Relaxed structures: GaAl2P3

In GaAl2P3, one P atom in 15 (next to 2 Al and 2 Ga) was replaced by Si or As. All runs used one cell of 30 atoms, in which the atoms and the lattice relaxed.

Si substituting for P (next to 2 Al and 2 Ga) in GaAl2P3 (Imm2), 1 in 15, relaxed in PBEsol (VASP):
30
Lattice="-5.8102 -5.7878 2.7549 -5.8102 5.7878 2.7549 -7.7322 0 -5.4787" pbc="T T T"
Al -13.548 -1.945 -2.709
Al -9.684 -1.916 -2.742
Al -13.548 1.945 -2.709
Al -9.684 1.916 -2.742
P -9.681 -3.86 -1.383
P -13.537 0 -1.35
Si -1.943 0 -1.35
P -9.681 3.86 -1.383
P -13.539 -3.87 -1.327
P -9.686 0 -1.347
P -5.824 0 -1.34
P -13.539 3.87 -1.327
Al -11.591 -3.872 0.019
Al -7.73 -3.831 -0.033
Ga -19.337 0 0.035
Ga -15.461 0 0.013
Ga -11.613 0 0.021
Ga -7.754 0 0.015
Ga -3.872 0 0.014
Al -7.73 3.831 -0.033
Al -11.591 3.872 0.019
P -11.595 -1.935 1.374
P -7.747 -1.923 1.389
P -3.901 -1.929 1.393
P -11.595 1.935 1.374
P -7.747 1.923 1.389
P -3.901 1.929 1.393
Al -9.678 -1.933 2.77
Al -9.678 1.933 2.77
P -9.669 0 4.147

As substituting for P (next to 2 Al and 2 Ga) in GaAl2P3 (Imm2), 1 in 15, relaxed in PBEsol (VASP):
30
Lattice="-5.8071 -5.8074 2.7363 -5.8071 5.8074 2.7363 -7.7428 0 -5.4727" pbc="T T T"
Ga -7.691 0 -5.437
Al -13.554 -1.943 -2.729
Al -9.687 -1.926 -2.741
Al -13.554 1.943 -2.729
Al -9.687 1.926 -2.741
P -13.544 -3.872 -1.352
P -9.683 -3.871 -1.388
P -13.542 0 -1.369
P -9.686 0 -1.361
P -5.826 0 -1.365
As -1.936 0 -1.368
P -13.544 3.872 -1.352
P -9.683 3.871 -1.388
Al -11.602 -3.871 0.001
Al -7.742 -3.82 -0.038
Ga -15.468 0 -0.007
Ga -11.617 0 -0.001
Ga -7.754 0 0.001
Ga -3.928 0 0.031
Al -7.742 3.82 -0.038
Al -11.602 3.871 0.001
P -11.601 -1.935 1.358
P -7.744 -1.921 1.369
P -3.884 -1.938 1.374
P -11.601 1.935 1.358
P -7.744 1.921 1.369
P -3.884 1.938 1.374
Al -9.678 -1.934 2.74
Al -9.678 1.934 2.74
P -9.659 0 4.112
